Relaxed structures: CuInO2

The amount of S in CuInO2 was varied, by putting it in place of one O atom in cells of 64, 32 and 16 atoms. In each cell the atoms and the lattice relaxed.

CuInO2 (R-3m), relaxed in r2SCAN+D3(BJ):
{"group": "R-3m", "cell": {"a": 3.292, "c": 17.301}, "sites": [["Cu", "3a", 0, 0, 0], ["In", "3b", 0, 0, 0.5], ["O", "6c", 0, 0, 0.1055]]}

S substituting for O in CuInO2 (R-3m), 3.12% S, relaxed in HSE06:
{"group": "R3m", "cell": {"a": 13.306, "c": 17.471}, "sites": [["Cu", "3a", 0, 0, 0.0223], ["Cu", "9b", 0.0013, 0.5006, 0.999], ["Cu", "9b", 0.0849, 0.1699, 0.6643], ["Cu", "9b", 0.1715, 0.0858, 0.3346], ["Cu", "18c", 0.0005, 0.2505, 0.9988], ["In", "3a", 0, 0, 0.4999], ["In", "9b", 0.0846, 0.1691, 0.1723], ["In", "9b", 0.1667, 0.3334, 0.8322], ["In", "9b", 0.175, 0.0875, 0.8264], ["In", "18c", 0.0841, 0.4161, 0.1658], ["O", "3a", 0, 0, 0.1238], ["O", "9b", 0.0047, 0.5024, 0.1038], ["O", "9b", 0.0835, 0.1669, 0.559], ["O", "9b", 0.0844, 0.1689, 0.7695], ["O", "9b", 0.1668, 0.0834, 0.4397], ["O", "9b", 0.1676, 0.3352, 0.2275], ["O", "9b", 0.1717, 0.0859, 0.2298], ["O", "18c", 0.0013, 0.2488, 0.1053], ["O", "18c", 0.081, 0.4135, 0.5588], ["S", "3a", 0, 0, 0.9071]]}

S substituting for O in CuInO2 (R-3m), 3.12% S, relaxed in PBEsol:
{"group": "R3m", "cell": {"a": 13.299, "c": 17.382}, "sites": [["Cu", "3a", 0, 0, 0.0219], ["Cu", "9b", 0.0012, 0.5006, 0.9991], ["Cu", "9b", 0.0857, 0.1715, 0.6641], ["Cu", "9b", 0.173, 0.0865, 0.3346], ["Cu", "18c", 0.001, 0.2511, 0.999], ["In", "3a", 0, 0, 0.4999], ["In", "9b", 0.0001, 0.5, 0.4988], ["In", "9b", 0.0847, 0.1693, 0.1726], ["In", "9b", 0.1747, 0.0873, 0.8261], ["In", "18c", 0.0839, 0.416, 0.1658], ["O", "3a", 0, 0, 0.1234], ["O", "9b", 0.0051, 0.5025, 0.1033], ["O", "9b", 0.0836, 0.1671, 0.5595], ["O", "9b", 0.0846, 0.1692, 0.7686], ["O", "9b", 0.1669, 0.0834, 0.4391], ["O", "9b", 0.1678, 0.3357, 0.2282], ["O", "9b", 0.1718, 0.0859, 0.2303], ["O", "18c", 0.0013, 0.2488, 0.1047], ["O", "18c", 0.0812, 0.4139, 0.5597], ["S", "3a", 0, 0, 0.9072]]}

S substituting for O in CuInO2 (R-3m), 3.12% S, relaxed in r2SCAN:
{"group": "R3m", "cell": {"a": 13.295, "c": 17.442}, "sites": [["Cu", "3a", 0, 0, 0.0222], ["Cu", "9b", 0.0013, 0.5006, 0.999], ["Cu", "9b", 0.0855, 0.1709, 0.6642], ["Cu", "9b", 0.173, 0.0865, 0.3346], ["Cu", "18c", 0.001, 0.2514, 0.9989], ["In", "3a", 0, 0, 0.4998], ["In", "9b", 0, 0.5, 0.4987], ["In", "9b", 0.0846, 0.1692, 0.1725], ["In", "9b", 0.1748, 0.0874, 0.8262], ["In", "18c", 0.084, 0.4161, 0.1658], ["O", "3a", 0, 0, 0.1236], ["O", "9b", 0.005, 0.5025, 0.1035], ["O", "9b", 0.0835, 0.167, 0.5593], ["O", "9b", 0.0845, 0.169, 0.7689], ["O", "9b", 0.1669, 0.0834, 0.4393], ["O", "9b", 0.1678, 0.3355, 0.228], ["O", "9b", 0.1719, 0.0859, 0.2301], ["O", "18c", 0.0014, 0.2488, 0.1049], ["O", "18c", 0.0811, 0.4137, 0.5593], ["S", "3a", 0, 0, 0.9077]]}

S substituting for O in CuInO2 (R-3m), 3.12% S, relaxed in r2SCAN+D3(BJ):
{"group": "R3m", "cell": {"a": 13.233, "c": 17.425}, "sites": [["Cu", "3a", 0, 0, 0.0222], ["Cu", "9b", 0.0011, 0.5006, 0.999], ["Cu", "9b", 0.0855, 0.171, 0.6642], ["Cu", "9b", 0.1731, 0.0865, 0.3346], ["Cu", "18c", 0.001, 0.2513, 0.9989], ["In", "3a", 0, 0, 0.4998], ["In", "9b", 0, 0.5, 0.4987], ["In", "9b", 0.0846, 0.1693, 0.1727], ["In", "9b", 0.1746, 0.0873, 0.8262], ["In", "18c", 0.084, 0.4161, 0.1657], ["O", "3a", 0, 0, 0.1235], ["O", "9b", 0.0051, 0.5025, 0.1033], ["O", "9b", 0.0835, 0.167, 0.5595], ["O", "9b", 0.0845, 0.1689, 0.7688], ["O", "9b", 0.1668, 0.0834, 0.4391], ["O", "9b", 0.1679, 0.3358, 0.2281], ["O", "9b", 0.1719, 0.086, 0.2303], ["O", "18c", 0.0014, 0.2488, 0.1048], ["O", "18c", 0.0811, 0.4137, 0.5594], ["S", "3a", 0, 0, 0.9079]]}

S substituting for O in CuInO2 (R-3m), 6.25% S, relaxed in HSE06:
{"group": "R3m", "cell": {"a": 6.684, "c": 35.218}, "sites": [["Cu", "3a", 0, 0, 0.011], ["Cu", "3a", 0, 0, 0.4988], ["Cu", "9b", 0.0019, 0.501, 0.999], ["Cu", "9b", 0.004, 0.502, 0.4992], ["In", "3a", 0, 0, 0.2499], ["In", "3a", 0, 0, 0.7483], ["In", "9b", 0.0103, 0.5051, 0.2469], ["In", "9b", 0.1687, 0.3375, 0.0849], ["O", "3a", 0, 0, 0.0612], ["O", "3a", 0, 0, 0.4469], ["O", "3a", 0, 0, 0.5507], ["O", "9b", 0.0035, 0.5018, 0.0525], ["O", "9b", 0.0084, 0.5042, 0.4469], ["O", "9b", 0.1676, 0.3352, 0.2788], ["O", "9b", 0.1678, 0.3356, 0.8847], ["S", "3a", 0, 0, 0.9541]]}

S substituting for O in CuInO2 (R-3m), 6.25% S, relaxed in PBEsol:
{"group": "R3m", "cell": {"a": 6.681, "c": 35.019}, "sites": [["Cu", "3a", 0, 0, 0.0109], ["Cu", "3a", 0, 0, 0.4989], ["Cu", "9b", 0.0034, 0.5017, 0.9991], ["Cu", "9b", 0.0044, 0.5022, 0.4991], ["In", "3a", 0, 0, 0.2502], ["In", "3a", 0, 0, 0.7478], ["In", "9b", 0.0097, 0.5048, 0.2468], ["In", "9b", 0.1689, 0.3377, 0.085], ["O", "3a", 0, 0, 0.0611], ["O", "3a", 0, 0, 0.4473], ["O", "3a", 0, 0, 0.5505], ["O", "9b", 0.0045, 0.5022, 0.0521], ["O", "9b", 0.0092, 0.5046, 0.4471], ["O", "9b", 0.1677, 0.3354, 0.2794], ["O", "9b", 0.1683, 0.3366, 0.8844], ["S", "3a", 0, 0, 0.9542]]}

S substituting for O in CuInO2 (R-3m), 6.25% S, relaxed in r2SCAN:
{"group": "R3m", "cell": {"a": 6.679, "c": 35.146}, "sites": [["Cu", "3a", 0, 0, 0.011], ["Cu", "3a", 0, 0, 0.4988], ["Cu", "9b", 0.0034, 0.5017, 0.9991], ["Cu", "9b", 0.005, 0.5025, 0.4991], ["In", "3a", 0, 0, 0.2501], ["In", "3a", 0, 0, 0.7479], ["In", "9b", 0.0099, 0.5049, 0.2468], ["In", "9b", 0.1688, 0.3376, 0.085], ["O", "3a", 0, 0, 0.0611], ["O", "3a", 0, 0, 0.4472], ["O", "3a", 0, 0, 0.5505], ["O", "9b", 0.0044, 0.5022, 0.0522], ["O", "9b", 0.0092, 0.5046, 0.447], ["O", "9b", 0.1677, 0.3354, 0.2792], ["O", "9b", 0.1681, 0.3362, 0.8845], ["S", "3a", 0, 0, 0.9544]]}

S substituting for O in CuInO2 (R-3m), 6.25% S, relaxed in r2SCAN+D3(BJ):
{"group": "R3m", "cell": {"a": 6.647, "c": 35.112}, "sites": [["Cu", "3a", 0, 0, 0.5012], ["Cu", "3a", 0, 0, 0.989], ["Cu", "9b", 0.1684, 0.3368, 0.3343], ["Cu", "9b", 0.1692, 0.3385, 0.8342], ["In", "3a", 0, 0, 0.2522], ["In", "3a", 0, 0, 0.7498], ["In", "9b", 0.0043, 0.5021, 0.2483], ["In", "9b", 0.1715, 0.343, 0.0865], ["O", "3a", 0, 0, 0.4495], ["O", "3a", 0, 0, 0.5527], ["O", "3a", 0, 0, 0.9389], ["O", "9b", 0.0022, 0.5011, 0.0541], ["O", "9b", 0.003, 0.5015, 0.4489], ["O", "9b", 0.169, 0.338, 0.2812], ["O", "9b", 0.1714, 0.3428, 0.8862], ["S", "3a", 0, 0, 0.0455]]}

S substituting for O in CuInO2 (R-3m), 12.5% S, relaxed in HSE06:
16
Lattice="-3.3823 -5.8033 0.2214 -6.7645 0 0 3.3823 2.155 -5.9067" pbc="T T T"
Cu -5.056 -0.818 -5.721
Cu -1.715 -0.818 -5.721
Cu -3.385 -3.648 -5.637
S -6.767 -3.995 -4.257
O -5.076 -0.991 -3.874
O -1.694 -0.991 -3.874
O -3.385 -3.792 -3.782
In -5.116 0.998 -2.912
In -1.654 0.998 -2.912
In -6.767 -1.874 -2.761
In -3.385 -1.88 -2.776
O -0.003 0.111 -1.937
O -3.385 0.083 -1.807
O -5.09 -2.828 -1.66
O -1.68 -2.828 -1.66
Cu -3.385 -4.808 -0.008

S substituting for O in CuInO2 (R-3m), 12.5% S, relaxed in PBEsol:
16
Lattice="-3.3763 -5.8031 0.3061 -6.7526 0 0 3.3763 2.2427 -5.8646" pbc="T T T"
Cu -5.042 -0.761 -5.639
Cu -1.717 -0.761 -5.639
Cu -3.379 -3.513 -5.506
S -6.755 -4.049 -4.241
O -5.06 -0.963 -3.818
O -1.698 -0.963 -3.818
O -3.379 -3.746 -3.689
In -5.102 1.054 -2.894
In -1.656 1.054 -2.894
In -6.755 -1.836 -2.727
In -3.379 -1.832 -2.683
O -0.003 0.179 -1.889
O -3.379 0.154 -1.77
O -5.099 -2.766 -1.591
O -1.659 -2.766 -1.591
Cu -3.379 -4.773 0.144

S substituting for O in CuInO2 (R-3m), 12.5% S, relaxed in r2SCAN:
16
Lattice="-3.3776 -5.8075 0.2729 -6.7553 0 0 3.3776 2.2097 -5.8859" pbc="T T T"
Cu -5.055 -0.791 -5.676
Cu -1.706 -0.791 -5.676
Cu -3.38 -3.572 -5.563
S -6.758 -4.023 -4.258
O -5.066 -0.976 -3.842
O -1.695 -0.976 -3.842
O -3.38 -3.77 -3.729
In -5.105 1.03 -2.904
In -1.656 1.03 -2.904
In -3.38 -1.854 -2.723
In -6.758 -1.848 -2.732
O -0.003 0.153 -1.906
O -3.38 0.124 -1.786
O -5.094 -2.793 -1.621
O -1.667 -2.793 -1.621
Cu -3.38 -4.769 0.082

S substituting for O in CuInO2 (R-3m), 12.5% S, relaxed in r2SCAN+D3(BJ):
16
Lattice="-3.3581 -5.781 0.3101 -6.7161 0 0 3.3581 2.2382 -5.8772" pbc="T T T"
Cu -5.009 -0.743 -5.649
Cu -1.713 -0.743 -5.649
Cu -3.361 -3.514 -5.514
S -6.719 -4.021 -4.248
O -5.033 -0.961 -3.823
O -1.688 -0.961 -3.823
O -3.361 -3.74 -3.689
In -5.073 1.046 -2.899
In -1.649 1.046 -2.899
In -6.719 -1.822 -2.718
In -3.361 -1.828 -2.692
O -0.003 0.176 -1.891
O -3.361 0.152 -1.777
O -5.072 -2.754 -1.597
O -1.649 -2.754 -1.597
Cu -3.361 -4.734 0.141
